Relaxed structures: Sb2SSeI2

In Sb2SSeI2, one Sb atom in 8 (3-fold site) was replaced by Mg, Si or Cd. All runs used one cell of 24 atoms, in which the atoms and the lattice relaxed.

Cd substituting for Sb (3-fold site) in Sb2SSeI2 (Pmn21), 1 in 8, relaxed in PBE+D3(BJ) (VASP):
24
Lattice="8.0604 0 0 0 -8.6015 -0.0452 -4.0302 -0.0549 -10.2949" pbc="T T T"
S -1.996 -3.574 -9.865
S 1.996 -3.574 -9.865
Sb -2.014 -1.247 -8.994
Sb 2.014 -1.247 -8.994
I 4.03 -6.552 -8.591
I 0 -6.456 -8.563
I 0 -2.386 -6.875
I 4.03 -2.451 -6.83
Sb -2.02 -5.415 -6.479
Sb 2.02 -5.415 -6.479
Se -2.012 -7.971 -5.747
Se 2.012 -7.971 -5.747
S 4.03 -5.176 -4.71
S 0 -5.143 -4.714
Sb 0 -7.511 -3.865
Sb 4.03 -7.549 -3.885
I 2.052 -2.139 -3.349
I 6.009 -2.139 -3.349
I 2.022 -6.234 -1.843
I 6.038 -6.234 -1.843
Sb 0 -3.276 -1.256
Cd 4.03 -3.08 -1.303
Se 0 -0.692 -0.563
Se 4.03 -0.445 -0.371
